Relaxed structures: La3PdCu3

In La3PdCu3, one La atom in 15 (12-fold site) was replaced by Ba or Lu. All runs used one cell of 35 atoms, in which the atoms and the lattice relaxed.

La3PdCu3 (C2), relaxed in r2SCAN:
{"group": "C2", "cell": {"a": 5.877, "b": 19.43, "c": 3.93, "beta": 131.9}, "sites": [["Cu", "2a", 0, 0.1874, 0], ["Cu", "2a", 0, 0.4613, 0], ["Cu", "2b", 0, 0.7531, 0.5], ["La", "2a", 0, 0.6395, 0], ["La", "2a", 0, 0.9985, 0], ["La", "2b", 0, 0.3214, 0.5], ["Pd", "2b", 0, 0.8846, 0.5]]}

La3PdCu3 (C2), relaxed in PBEsol:
{"group": "C2", "cell": {"a": 5.799, "b": 19.009, "c": 3.861, "beta": 131.7}, "sites": [["Cu", "2a", 0, 0.1861, 0], ["Cu", "2a", 0, 0.462, 0], ["Cu", "2b", 0, 0.7525, 0.5], ["La", "2a", 0, 0.0014, 0], ["La", "2a", 0, 0.637, 0], ["La", "2b", 0, 0.3216, 0.5], ["Pd", "2b", 0, 0.8852, 0.5]]}

La3PdCu3 (C2), relaxed in r2SCAN+D3(BJ)-ATM:
{"group": "C2", "cell": {"a": 5.843, "b": 19.313, "c": 3.897, "beta": 131.77}, "sites": [["Cu", "2a", 0, 0.1869, 0], ["Cu", "2a", 0, 0.4617, 0], ["Cu", "2b", 0, 0.7529, 0.5], ["La", "2a", 0, 0.6387, 0], ["La", "2a", 0, 0.9996, 0], ["La", "2b", 0, 0.3214, 0.5], ["Pd", "2b", 0, 0.8847, 0.5]]}

La3PdCu3 (C2), relaxed in HSE06:
{"group": "C2", "cell": {"a": 5.924, "b": 19.649, "c": 3.916, "beta": 131.33}, "sites": [["Cu", "2a", 0, 0.1875, 0], ["Cu", "2a", 0, 0.4599, 0], ["Cu", "2b", 0, 0.7541, 0.5], ["La", "2a", 0, 0.639, 0], ["La", "2a", 0, 0.9976, 0], ["La", "2b", 0, 0.3226, 0.5], ["Pd", "2b", 0, 0.8851, 0.5]]}

Ba substituting for La (12-fold site) in La3PdCu3 (C2), 1 in 15, relaxed in r2SCAN:
35
Lattice="7.9642 -4.3934 0 3.976 8.7758 0 -5.9701 -2.1912 9.6615" pbc="T T T"
La 7.982 4.407 0.003
La 11.917 4.36 0.003
La 3.983 0.009 0.064
La 3.976 4.376 0.064
Cu 5.978 -2.199 0.698
Cu 1.922 2.184 0.732
Cu 6.038 2.2 0.732
Cu 9.946 2.19 0.698
Cu 5.968 6.58 0.706
Pd 5.974 -4.392 2.207
Pd 1.893 -0.054 2.216
Pd 6.07 -0.045 2.21
Pd 1.889 4.43 2.21
Pd 6.066 4.438 2.216
La 3.999 -2.187 3.444
La -0.026 2.173 3.445
La 7.985 2.212 3.445
La 3.961 6.572 3.444
Ba 3.98 2.192 3.479
Cu -1.99 0.001 4.761
Cu 1.893 -0.033 4.79
Cu 6.072 -0.022 4.785
Cu 1.888 4.407 4.785
Cu 6.067 4.418 4.79
Cu -1.996 -2.192 6.057
Cu 1.992 -2.196 6.065
Cu -1.985 2.194 6.057
Cu 1.889 2.182 6.106
Cu 6.07 2.202 6.106
La 3.987 0 6.947
La 3.973 4.385 6.947
La 4.023 -4.369 6.984
La -0.04 -0.022 6.984
La -0.002 4.389 7.006
La 1.992 -2.196 9.65

Ba substituting for La (12-fold site) in La3PdCu3 (C2), 1 in 15, relaxed in PBEsol:
35
Lattice="7.8256 -4.3477 0 3.9089 8.6884 0 -5.8673 -2.1703 9.4421" pbc="T T T"
La 3.919 0.014 0.021
La 3.904 4.328 0.021
Cu 5.88 -2.176 0.669
Cu 1.88 2.161 0.711
Cu 5.943 2.181 0.711
Cu 9.768 2.17 0.669
Cu 5.866 6.515 0.686
Pd 5.87 -4.347 2.145
Pd 5.982 -0.041 2.147
Pd 1.84 4.383 2.147
Pd 1.855 -0.051 2.157
Pd 5.968 4.393 2.157
La 3.933 -2.153 3.361
La -0.023 2.145 3.363
Ba 3.911 2.171 3.397
La 7.846 2.197 3.363
La 3.889 6.495 3.361
Cu -1.956 0.001 4.668
Cu 1.856 -0.032 4.696
Cu 5.977 -0.017 4.687
Cu 1.846 4.359 4.687
Cu 5.967 4.374 4.696
Cu -1.97 -2.172 5.945
Cu 1.957 -2.173 5.948
Cu -1.942 2.174 5.945
Cu 1.848 2.158 5.979
Cu 5.974 2.184 5.979
La 3.924 0.01 6.822
La 3.898 4.332 6.822
La 3.962 -4.319 6.881
La -0.048 -0.027 6.881
La -0.002 4.345 6.904
La 1.957 -2.173 9.354
La 5.842 2.146 9.383
La 1.981 2.196 9.383

Ba substituting for La (12-fold site) in La3PdCu3 (C2), 1 in 15, relaxed in HSE06:
35
Lattice="7.9389 -4.4606 0 3.9619 8.9076 0 -5.9504 -2.2235 9.8006" pbc="T T T"
La 7.936 -0.005 0.01
La 11.877 4.427 0.022
La 7.956 4.469 0.022
La 3.969 0.008 0.076
La 3.964 4.442 0.076
Cu 5.955 -2.231 0.743
Cu 9.916 2.22 0.743
Cu 5.947 6.679 0.74
Cu 1.919 2.218 0.771
Cu 6.014 2.232 0.771
Pd 5.955 -4.459 2.231
Pd 1.882 -0.054 2.235
Pd 6.056 -0.046 2.235
Pd 1.877 4.496 2.235
Pd 6.051 4.503 2.235
La 3.985 -2.221 3.461
La -0.031 2.204 3.467
Ba 3.966 2.225 3.523
La 7.964 2.245 3.467
La 3.948 6.671 3.461
Cu -1.984 0.001 4.81
Cu 1.887 -0.034 4.835
Cu 6.054 -0.022 4.835
Cu 1.879 4.471 4.835
Cu 6.046 4.484 4.835
Cu -1.995 -2.225 6.141
Cu 1.985 -2.229 6.15
Cu -1.973 2.227 6.141
Cu 1.883 2.212 6.194
Cu 6.05 2.237 6.194
La 4.007 -4.431 7.094
La -0.036 -0.027 7.094
La 3.973 -0.008 7.061
La -0.003 4.455 7.118
La 3.96 4.458 7.061

Lu substituting for La (12-fold site) in La3PdCu3 (C2), 1 in 15, relaxed in r2SCAN:
35
Lattice="7.7769 -4.3647 0 3.8829 8.7196 0 -5.8299 -2.1775 9.724" pbc="T T T"
La 3.882 -0.004 0.005
La 3.891 4.361 0.005
La 0.018 0.016 0.051
La 7.775 -0.004 0.069
La 7.754 4.341 0.051
Cu 5.825 -2.17 0.784
Cu 1.989 2.186 0.754
Cu 5.783 2.17 0.754
Cu 9.724 2.163 0.784
Cu 5.828 6.538 0.8
Pd 5.833 -4.364 2.252
Pd 5.718 0.042 2.264
Pd 2.053 0.054 2.263
Pd 2.054 4.315 2.264
Pd 5.72 4.303 2.263
La 3.88 -2.198 3.476
La 0.047 2.202 3.478
Lu 3.886 2.178 3.473
La 7.725 2.155 3.478
La 3.893 6.554 3.476
Cu -1.944 0.001 4.804
Cu 2.025 0.029 4.786
Cu 5.756 0.016 4.787
Cu 2.017 4.341 4.787
Cu 5.748 4.328 4.786
Cu 2.009 2.185 6.027
Cu 5.763 2.172 6.027
Cu -1.932 -2.188 6.066
Cu 1.945 -2.181 6.054
Cu -1.955 2.19 6.066
La 3.868 -4.37 6.998
La 0.022 0.008 6.998
La 3.882 0.011 7.017
La 3.89 4.346 7.017
La -0.002 4.361 6.992

Lu substituting for La (12-fold site) in La3PdCu3 (C2), 1 in 15, relaxed in PBEsol:
35
Lattice="7.6213 -4.3232 0 3.8059 8.6379 0 -5.7136 -2.1573 9.5261" pbc="T T T"
La 7.619 -0.003 0.032
Cu 5.652 2.148 0.729
Cu 1.966 2.168 0.729
Cu 5.701 -2.153 0.757
Cu 9.537 2.146 0.757
Cu 5.712 6.477 0.763
Pd 5.716 -4.322 2.195
Pd 2.023 0.045 2.202
Pd 5.589 0.032 2.204
Pd 2.029 4.284 2.204
Pd 5.595 4.271 2.202
La 3.797 -2.19 3.401
La 7.57 2.132 3.401
La 0.048 2.185 3.401
Lu 3.809 2.158 3.395
La 3.82 6.506 3.401
Cu -1.905 0.001 4.719
Cu 1.99 0.027 4.702
Cu 5.63 0.011 4.703
Cu 1.988 4.305 4.703
Cu 5.627 4.29 4.702
Cu 5.641 2.149 5.937
Cu 1.977 2.168 5.937
Cu -1.886 -2.166 5.963
Cu 1.906 -2.161 5.96
Cu -1.924 2.168 5.963
La 3.781 -4.339 6.901
La 0.03 0.017 6.901
La 3.798 0.008 6.939
La -0.002 4.32 6.887
La 3.82 4.308 6.939
La -1.913 -2.169 9.454
La -5.687 -2.137 9.524
La 1.878 2.138 9.524
La -1.897 2.17 9.454

Lu substituting for La (12-fold site) in La3PdCu3 (C2), 1 in 15, relaxed in r2SCAN+D3(BJ)-ATM:
35
Lattice="7.7046 -4.3497 0 3.8466 8.6892 0 -5.7756 -2.1698 9.6679" pbc="T T T"
La 0.021 0.018 0.03
La 7.679 4.324 0.03
La 7.702 -0.004 0.054
Cu 1.979 2.18 0.746
Cu 5.721 2.162 0.746
Cu 5.768 -2.164 0.773
Cu 9.637 2.156 0.773
Cu 5.773 6.515 0.785
Pd 5.779 -4.349 2.237
Pd 5.657 0.04 2.25
Pd 2.039 0.053 2.247
Pd 2.043 4.302 2.25
Pd 5.661 4.289 2.247
La 3.841 -2.197 3.456
La 7.652 2.144 3.457
La 0.048 2.197 3.457
Lu 3.85 2.171 3.456
La 3.859 6.538 3.456
Cu -1.926 0.001 4.781
Cu 2.012 0.03 4.761
Cu 5.694 0.015 4.763
Cu 2.006 4.327 4.763
Cu 5.688 4.312 4.761
Cu -1.911 -2.18 6.04
Cu 1.927 -2.174 6.032
Cu -1.94 2.182 6.04
Cu 1.998 2.179 6.003
Cu 5.703 2.163 6.003
La 3.828 -4.359 6.972
La 0.026 0.011 6.972
La 3.844 0.008 6.999
La -0.002 4.346 6.963
La 3.856 4.333 6.999
La -1.932 -2.177 9.643
La -1.92 2.179 9.643

Lu substituting for La (12-fold site) in La3PdCu3 (C2), 1 in 15, relaxed in HSE06:
35
Lattice="7.7693 -4.4414 0 3.876 8.8673 0 -5.8227 -2.213 9.8202" pbc="T T T"
La 3.881 -0.002 0.027
La 3.881 4.431 0.027
La 0.016 0.013 0.064
La 7.766 -0.006 0.077
La 7.746 4.416 0.064
Cu 5.821 -2.21 0.812
Cu 1.98 2.222 0.786
Cu 5.783 2.207 0.786
Cu 9.711 2.198 0.812
Cu 5.819 6.648 0.834
Pd 5.828 -4.44 2.259
Pd 2.044 0.047 2.272
Pd 5.721 0.034 2.275
Pd 2.041 4.395 2.275
Pd 5.718 4.382 2.272
La 3.879 -2.236 3.488
La 0.044 2.238 3.489
Lu 3.881 2.215 3.457
La 7.718 2.191 3.489
La 3.883 6.665 3.488
Cu -1.941 0.002 4.833
Cu 2.01 0.025 4.817
Cu 5.764 0.01 4.82
Cu 1.998 4.419 4.82
Cu 5.753 4.404 4.817
Cu -1.933 -2.224 6.134
Cu 1.943 -2.219 6.119
Cu -1.95 2.227 6.134
Cu 1.988 2.221 6.098
Cu 5.775 2.208 6.098
La 3.866 -4.443 7.081
La 0.02 0.005 7.081
La 3.881 0.015 7.088
La -0.003 4.435 7.083
La 3.882 4.414 7.088
